ScIn2Al (I-4m2)

This crystal was modelled from ZrIn2Al (I-4m2) by replacing Zr by Sc.

Method
We optimised the atoms and lattice with plane-wave r2SCAN in our DFT code, keeping the symmetry. For comparison we relaxed it with the hybrid HSE06 (our DFT code), PBEsol (our DFT code) and the machine-learned potential SevenNet-0.

Computing times, on virtual CPUs of a shared AMD EPYC server
Method | k-points | One run
r2SCAN (our DFT code) | 9×9×9 | 37 s on 1 CPU
r2SCAN (VASP) | 9×9×9 | not given
PBEsol (our DFT code) | 9×9×9 | 20 s on 1 CPU
r2SCAN-L (VASP) | 9×9×9 | not given
LAK (VASP) | 9×9×9 | not given
HSE06 (our DFT code) | 7×7×7 | 46 s on 2 CPUs
SevenNet-0 | n/a | under 1 s on 1 CPU
One run is the wall time to compute the 4-atom cell from scratch, at fixed geometry with those k-points, plus any analysis of its bands, orbitals and charges, which differs between methods.

The Fermi velocity is from interpolated bands, which at times puts it 10 to 20% too low. HSE06 tends to make a metal's bands too wide and its moments too large, so a GGA is often nearer to measurement. The density of states is a broadened average over interpolated bands, and can be 20% or more from the value at the Fermi level itself.

Structure
The crystal is tetragonal (I-4m2). Its primitive cell in extended XYZ format, in Å:
4
Lattice="0 -4.2262 0 -4.2262 0 0 2.1131 -2.1131 -4.741" pbc="T T T"
Al -2.113 -4.226 -2.37
Sc 0 0 0
In -2.113 -2.113 0
In 0 -2.113 -2.37

Properties
Property | Method and value
Formation energy (eV/atom) | r2SCAN gives −0.325, HSE06 gives −0.303, PBEsol gives −0.308, SevenNet-0 gives −0.268
Volume per atom (Å³) | r2SCAN gives 21.17, HSE06 gives 21.32, PBEsol gives 20.71, SevenNet-0 gives 21.63
Bulk modulus (GPa) | HSE06 gives 71, PBEsol gives 74, SevenNet-0 gives 68
Density of states at E_F (states/eV per atom) | r2SCAN gives 0.53, HSE06 gives 0.45, PBEsol gives 0.57
Shear modulus (GPa) | HSE06 gives 48, PBEsol gives 47, SevenNet-0 gives 12
Debye temperature from elasticity (K) | HSE06 gives 339, PBEsol gives 334, SevenNet-0 gives 178
Highest phonon at Γ (cm⁻¹) | r2SCAN gives 227, HSE06 gives 223, PBEsol gives 225, SevenNet-0 gives 182
Mean Fermi velocity (10⁵ m/s) | r2SCAN gives 7.0, HSE06 gives 8.0, PBEsol gives 6.3

It has no band gap in r2SCAN, and the states at the Fermi level are mainly Sc d and In p. It has none in HSE06 either.

Stability
At 0 K, r2SCAN finds no imaginary vibration at the zone centre.